TiSn3S3Se5 (Pm)

This crystal was built from ZrSn3S3Se5 (Pm; itself made from SnSe2 by substitution) by replacing Zr by Ti.

We optimised the atoms and lattice with plane-wave PBE+D3(BJ) in VASP, keeping the symmetry. For comparison we relaxed it with the machine-learned potential PET-OMat-S+D3(BJ).

Computing times, on virtual CPUs of a shared server
Method | k-points | One run
PBE+D3(BJ) (VASP) | 4×7×2 | 3.2 min on 1 CPU
HSE06 (VASP) | 2×4×1 | 5.5 min on 1 CPU
PET-OMat-S+D3(BJ) | n/a | under 1 s on 1 CPU
One run is the wall time to compute the 12-atom cell from scratch, at fixed geometry with those k-points, plus any analysis of its bands, orbitals and charges, which differs between methods.

The formation energy's elemental references include the S8 molecule.

Monoclinic, Pm (No. 6), with a = 6.494 Å, b = 3.709 Å, c = 11.693 Å, β = 90.5°
S 1b (0.160, 1/2, 0.1240), 1a (0.678, 0, 0.1242), 1a (0.329, 0, 0.3686)
Se 1b (0.168, 1/2, 0.6335), 1b (0.858, 1/2, 0.8795), 1b (0.829, 1/2, 0.3550), 1a (0.668, 0, 0.6336), 1a (0.303, 0, 0.8744)
Ti 1a (0.000, 0, 0.0232)
Sn 1a (0.000, 0, 0.4943), 1b (0.509, 1/2, 0.9963), 1b (0.497, 1/2, 0.4936)

Ti has 3 S at 2.41 to 2.43 and 3 Se at 2.64 to 2.66 Å.

Property | Method and value
Formation energy (eV/atom) | PBE+D3(BJ) gives −0.581, PET-OMat-S+D3(BJ) gives −0.596
Volume per atom (Å³) | PBE+D3(BJ) gives 23.47, PET-OMat-S+D3(BJ) gives 23.52
Bulk modulus (GPa) | PET-OMat-S+D3(BJ) gives 35

It has no band gap in PBE+D3(BJ).

At 0 K, PET-OMat-S+D3(BJ) finds no imaginary vibration in a supercell of 48 atoms.